Relaxed structures: ZrTa2C3

Films of ZrTa2C3 with (10-10) faces were cut to different thicknesses. Each has the bulk's composition, and bare surfaces. Indices refer to the conventional cell of the ordered crystal (P-3m1). On the cubic axes of the simpler crystal in which Zr and Ta aren't told apart, (10-10) is of the type {211}. The in-plane lattice was held at the bulk's, and all atoms relaxed.

The (10-10) surface of ZrTa2C3 (P-3m1), 5.6 Å film, relaxed in PBE (Quantum ESPRESSO):
12
Lattice="3.2127 0 0 0 7.8838 0 0 0 17.6405" pbc="T T F"
C 0 1.328 6.651
Ta 0 5.21 6.832
Zr 1.606 0.08 7.333
C 1.606 4.015 7.41
Ta 0 2.592 8.183
C 0 6.497 8.404
C 1.606 1.387 9.237
Ta 1.606 5.292 9.457
C 0 3.869 10.231
Zr 0 7.804 10.308
Ta 1.606 2.674 10.808
C 1.606 6.556 10.989

The (10-10) surface of ZrTa2C3 (P-3m1), 8.4 Å film, relaxed in PBE (Quantum ESPRESSO):
18
Lattice="3.2127 0 0 0 7.8838 0 0 0 20.4248" pbc="T T F"
C 0 1.371 6.667
Ta 0 5.185 6.797
Zr 1.606 0.113 7.317
C 1.606 4.018 7.452
Ta 0 2.592 8.243
C 0 6.46 8.346
C 1.606 1.365 9.241
Ta 1.606 5.238 9.425
Zr 0 0 10.212
C 0 3.942 10.212
Ta 1.606 2.646 11
C 1.606 6.519 11.184
C 0 1.424 12.078
Ta 0 5.292 12.182
C 1.606 3.866 12.973
Zr 1.606 7.771 13.108
Ta 0 2.699 13.628
C 0 6.513 13.758

The (10-10) surface of ZrTa2C3 (P-3m1), 11.1 Å film, relaxed in PBE (Quantum ESPRESSO):
24
Lattice="3.2127 0 0 0 7.8838 0 0 0 23.2091" pbc="T T F"
C 0 1.386 6.671
Ta 0 5.18 6.779
Zr 1.606 0.129 7.313
C 1.606 4.019 7.449
Ta 0 2.606 8.252
C 0 6.458 8.328
C 1.606 1.374 9.245
Ta 1.606 5.225 9.409
Zr 0 0.002 10.193
C 0 3.95 10.244
Ta 1.606 2.635 11.052
C 1.606 6.488 11.158
C 0 1.396 12.051
Ta 0 5.249 12.157
C 1.606 3.934 12.965
Zr 1.606 7.882 13.016
Ta 0 2.659 13.8
C 0 6.51 13.964
C 1.606 1.426 14.881
Ta 1.606 5.277 14.957
C 0 3.864 15.76
Zr 0 7.755 15.896
Ta 1.606 2.704 16.43
C 1.606 6.498 16.538
